Relaxed structures: Mg2GaBiO6

In Mg2GaBiO6, every Mg atom was replaced by Zn or Cd. Each began in the structure of Mg2GaBiO6, and the atoms and the lattice relaxed within its symmetry.

Mg2GaBiO6 (R3), relaxed in vdW-DF2 (VASP):
{"group": "R3", "cell": {"a": 5.354, "c": 14.373}, "sites": [["Bi", "3a", 0, 0, 0.0018], ["Ga", "3a", 0, 0, 0.5038], ["Mg", "3a", 0, 0, 0.2898], ["Mg", "3a", 0, 0, 0.7926], ["O", "9b", 0.0114, 0.2967, 0.3973], ["O", "9b", 0.0267, 0.6716, 0.5597]]}

Mg2GaBiO6 (R3), relaxed in WC (GPAW):
{"group": "R3", "cell": {"a": 5.24, "c": 13.971}, "sites": [["Bi", "3a", 0, 0, 0.9999], ["Ga", "3a", 0, 0, 0.4989], ["Mg", "3a", 0, 0, 0.2089], ["Mg", "3a", 0, 0, 0.711], ["O", "9b", 0.0099, 0.6993, 0.1054], ["O", "9b", 0.0425, 0.3743, 0.2687]]}

Mg2GaBiO6 (R3), relaxed in TPSSh (VASP):
{"group": "R3", "cell": {"a": 5.228, "c": 13.967}, "sites": [["Bi", "3a", 0, 0, 0.9999], ["Ga", "3a", 0, 0, 0.4975], ["Mg", "3a", 0, 0, 0.2089], ["Mg", "3a", 0, 0, 0.7108], ["O", "9b", 0.0125, 0.699, 0.1058], ["O", "9b", 0.0433, 0.3741, 0.2688]]}

Mg2GaBiO6 (R3), relaxed in HSE06 (VASP):
{"group": "R3", "cell": {"a": 5.202, "c": 13.926}, "sites": [["Bi", "3a", 0, 0, 0.9989], ["Ga", "3a", 0, 0, 0.5017], ["Mg", "3a", 0, 0, 0.2894], ["Mg", "3a", 0, 0, 0.7905], ["O", "9b", 0.0339, 0.6807, 0.5616], ["O", "9b", 0.0406, 0.3717, 0.0645]]}

Mg2GaBiO6 (R3), relaxed in PBEsol+D3(BJ) (SIESTA):
{"group": "R3", "cell": {"a": 5.252, "c": 13.898}, "sites": [["Bi", "3a", 0, 0, 0.0032], ["Ga", "3a", 0, 0, 0.5044], ["Mg", "3a", 0, 0, 0.288], ["Mg", "3a", 0, 0, 0.7918], ["O", "9b", 0.0102, 0.2914, 0.3978], ["O", "9b", 0.0297, 0.6748, 0.5594]]}

Zn2GaBiO6 (R3), relaxed in WC (GPAW):
{"group": "R3", "cell": {"a": 5.259, "c": 13.925}, "sites": [["Bi", "3a", 0, 0, 0.9999], ["Ga", "3a", 0, 0, 0.4999], ["O", "9b", 0.0319, 0.6802, 0.5637], ["O", "9b", 0.0407, 0.3732, 0.0677], ["Zn", "3a", 0, 0, 0.2805], ["Zn", "3a", 0, 0, 0.7844]]}

Zn2GaBiO6 (R3), relaxed in r2SCAN (VASP):
{"group": "R3", "cell": {"a": 5.255, "c": 13.928}, "sites": [["Bi", "3a", 0, 0, 0.9991], ["Ga", "3a", 0, 0, 0.4997], ["O", "9b", 0.0324, 0.6853, 0.564], ["O", "9b", 0.0425, 0.3716, 0.0684], ["Zn", "3a", 0, 0, 0.2799], ["Zn", "3a", 0, 0, 0.7832]]}

Zn2GaBiO6 (R3), relaxed in TPSSh (VASP):
{"group": "R3", "cell": {"a": 5.264, "c": 13.924}, "sites": [["Bi", "3a", 0, 0, 0.0007], ["Ga", "3a", 0, 0, 0.4995], ["O", "9b", 0.0047, 0.2941, 0.5988], ["O", "9b", 0.0145, 0.6472, 0.7697], ["Zn", "3a", 0, 0, 0.2162], ["Zn", "3a", 0, 0, 0.7192]]}

Zn2GaBiO6 (R3), relaxed in HSE06 (VASP):
{"group": "R3", "cell": {"a": 5.243, "c": 13.917}, "sites": [["Bi", "3a", 0, 0, 0.0018], ["Ga", "3a", 0, 0, 0.5003], ["O", "9b", 0.0101, 0.2998, 0.5985], ["O", "9b", 0.0143, 0.6453, 0.7686], ["Zn", "3a", 0, 0, 0.2176], ["Zn", "3a", 0, 0, 0.72]]}

Zn2GaBiO6 (R3), relaxed in PBEsol+D3(BJ) (SIESTA):
{"group": "R3", "cell": {"a": 5.27, "c": 13.805}, "sites": [["Bi", "3a", 0, 0, 0.0034], ["Ga", "3a", 0, 0, 0.5035], ["O", "9b", 0.008, 0.2903, 0.4004], ["O", "9b", 0.0298, 0.6779, 0.5617], ["Zn", "3a", 0, 0, 0.2806], ["Zn", "3a", 0, 0, 0.7853]]}

Cd2GaBiO6 (R3), relaxed in vdW-DF2 (VASP):
{"group": "R3", "cell": {"a": 5.711, "c": 14.532}, "sites": [["Bi", "3a", 0, 0, 0.9992], ["Cd", "3a", 0, 0, 0.2713], ["Cd", "3a", 0, 0, 0.7721], ["Ga", "3a", 0, 0, 0.5015], ["O", "9b", 0.0569, 0.7187, 0.5665], ["O", "9b", 0.0692, 0.3627, 0.0718]]}

Cd2GaBiO6 (R3), relaxed in WC (GPAW):
{"group": "R3", "cell": {"a": 5.52, "c": 13.972}, "sites": [["Bi", "3a", 0, 0, 0.9983], ["Cd", "3a", 0, 0, 0.2703], ["Cd", "3a", 0, 0, 0.7707], ["Ga", "3a", 0, 0, 0.4995], ["O", "9b", 0.0583, 0.7172, 0.5679], ["O", "9b", 0.0679, 0.3597, 0.0721]]}

Cd2GaBiO6 (R3), relaxed in r2SCAN (VASP):
{"group": "R3", "cell": {"a": 5.529, "c": 13.936}, "sites": [["Bi", "3a", 0, 0, 0.0023], ["Cd", "3a", 0, 0, 0.2317], ["Cd", "3a", 0, 0, 0.7316], ["Ga", "3a", 0, 0, 0.5008], ["O", "9b", 0.0034, 0.6086, 0.7648], ["O", "9b", 0.0246, 0.4054, 0.2601]]}

Cd2GaBiO6 (R3), relaxed in TPSSh (VASP):
{"group": "R3", "cell": {"a": 5.533, "c": 13.916}, "sites": [["Bi", "3a", 0, 0, 0.9977], ["Cd", "3a", 0, 0, 0.2685], ["Cd", "3a", 0, 0, 0.768], ["Ga", "3a", 0, 0, 0.4999], ["O", "9b", 0.0622, 0.7249, 0.5686], ["O", "9b", 0.0724, 0.3582, 0.0731]]}

Cd2GaBiO6 (R3), relaxed in PBEsol+D3(BJ) (SIESTA):
{"group": "R3", "cell": {"a": 5.549, "c": 13.839}, "sites": [["Bi", "3a", 0, 0, 0.0009], ["Cd", "3a", 0, 0, 0.2696], ["Cd", "3a", 0, 0, 0.77], ["Ga", "3a", 0, 0, 0.5026], ["O", "9b", 0.0564, 0.7163, 0.5662], ["O", "9b", 0.0707, 0.3687, 0.0724]]}

Cd2GaBiO6 (R3), held on the lattice of Mg2GaBiO6, relaxed in PBEsol (VASP):
{"group": "R3", "cell": {"a": 5.228, "c": 13.956}, "sites": [["Bi", "3a", 0, 0, 0.0022], ["Cd", "3a", 0, 0, 0.229], ["Cd", "3a", 0, 0, 0.7335], ["Ga", "3a", 0, 0, 0.5018], ["O", "9b", 0.0027, 0.6056, 0.7649], ["O", "9b", 0.0287, 0.4091, 0.2599]]}

Cd2GaBiO6 (R3), held on the lattice of Mg2GaBiO6, relaxed in WC (GPAW):
{"group": "R3", "cell": {"a": 5.24, "c": 13.971}, "sites": [["Bi", "3a", 0, 0, 0.0019], ["Cd", "3a", 0, 0, 0.2278], ["Cd", "3a", 0, 0, 0.7325], ["Ga", "3a", 0, 0, 0.5019], ["O", "9b", 0.0071, 0.6115, 0.7647], ["O", "9b", 0.0276, 0.4049, 0.261]]}

Cd2GaBiO6 (R3), held on the lattice of Mg2GaBiO6, relaxed in r2SCAN (VASP):
{"group": "R3", "cell": {"a": 5.213, "c": 13.953}, "sites": [["Bi", "3a", 0, 0, 0.9971], ["Cd", "3a", 0, 0, 0.2649], ["Cd", "3a", 0, 0, 0.7701], ["Ga", "3a", 0, 0, 0.4971], ["O", "9b", 0.066, 0.7315, 0.5692], ["O", "9b", 0.0771, 0.3587, 0.0741]]}

Cd2GaBiO6 (R3), held on the lattice of Mg2GaBiO6, relaxed in TPSSh (VASP):
{"group": "R3", "cell": {"a": 5.228, "c": 13.967}, "sites": [["Bi", "3a", 0, 0, 0.9974], ["Cd", "3a", 0, 0, 0.2652], ["Cd", "3a", 0, 0, 0.7702], ["Ga", "3a", 0, 0, 0.4976], ["O", "9b", 0.0665, 0.7316, 0.569], ["O", "9b", 0.0779, 0.36, 0.0739]]}

Cd2GaBiO6 (R3), held on the lattice of Mg2GaBiO6, relaxed in HSE06 (VASP):
{"group": "R3", "cell": {"a": 5.202, "c": 13.927}, "sites": [["Bi", "3a", 0, 0, 0.9968], ["Cd", "3a", 0, 0, 0.265], ["Cd", "3a", 0, 0, 0.77], ["Ga", "3a", 0, 0, 0.4971], ["O", "9b", 0.0669, 0.7316, 0.5696], ["O", "9b", 0.0764, 0.3563, 0.0738]]}

Cd2GaBiO6 (R3), held on the lattice of Mg2GaBiO6, relaxed in PBEsol+D3(BJ) (SIESTA):
{"group": "R3", "cell": {"a": 5.252, "c": 13.9}, "sites": [["Bi", "3a", 0, 0, 0.9992], ["Cd", "3a", 0, 0, 0.2279], ["Cd", "3a", 0, 0, 0.7338], ["Ga", "3a", 0, 0, 0.499], ["O", "9b", 0.0061, 0.6106, 0.7662], ["O", "9b", 0.0381, 0.4096, 0.2608]]}
